Crystal record: AgGaAsCl (I212121)

This crystal was modelled from CuGaAsCl (I212121; itself made from CuGaSe2 by substitution) by replacing Cu by Ag.

Structure relaxed by PBE in our DFT code. Also run on that structure: the hybrid HSE06 (our DFT code) and rSCAN (GPAW). Relaxed separately: the machine-learned potential MACE-MPA-0.

Computing times, on virtual CPUs of a shared Intel Xeon (Granite Rapids) server
Method | k-points | One run
PBE (our DFT code) | 6×6×6 | 2.1 min on 1 CPU
rSCAN (GPAW) | 6×6×6 | not given
HSE06 (our DFT code) | 3×3×3 | 3.8 min on 1 CPU
MACE-MPA-0 | n/a | under 1 s on 1 CPU
One run is the wall time to compute the 8-atom cell from scratch, at fixed geometry with those k-points, plus any analysis of its bands, orbitals and charges, which differs between methods.

The HSE06 k-mesh misses a band edge, which was reached by a step of 0.14 eV along the PBE bands.

data_AgGaAsCl
_symmetry_space_group_name_H-M 'I212121'
_symmetry_Int_Tables_number 24
_cell_length_a 6.059
_cell_length_b 6.486
_cell_length_c 10.723
_cell_angle_alpha 90
_cell_angle_beta 90
_cell_angle_gamma 90
loop_
_atom_site_label
_atom_site_fract_x
_atom_site_fract_y
_atom_site_fract_z
Cl1 0.25 0.421 0
Ag1 0 0.25 0.3569
Ga1 0 0.25 0.8475
As1 0.2594 0 0.25

Ga has 2 As at 2.42 and 2 Cl at 2.49 Å; Ag has 2 As at 2.53 and 2 Cl at 3.03 Å.

Band gap (eV): PBE gives 0.41, HSE06 gives 1.29, rSCAN gives 0.74
Formation energy (eV/atom): PBE gives −0.312, MACE-MPA-0 gives −0.331
Volume per atom (Å³): PBE gives 26.34, MACE-MPA-0 gives 27.25
Bulk modulus (GPa): PBE gives 23
Harmonic-mean electron mass (m_e): PBE gives 0.100, rSCAN gives 0.130
Shear modulus (GPa): PBE gives 13
Debye temperature from elasticity (K): PBE gives 189
Highest TO phonon at Γ (cm⁻¹): PBE gives 284, MACE-MPA-0 gives 260

In PBE the gap is indirect.

At 0 K, PBE finds no imaginary vibration at the zone centre, though MACE-MPA-0 finds a vibration that is very soft or unstable.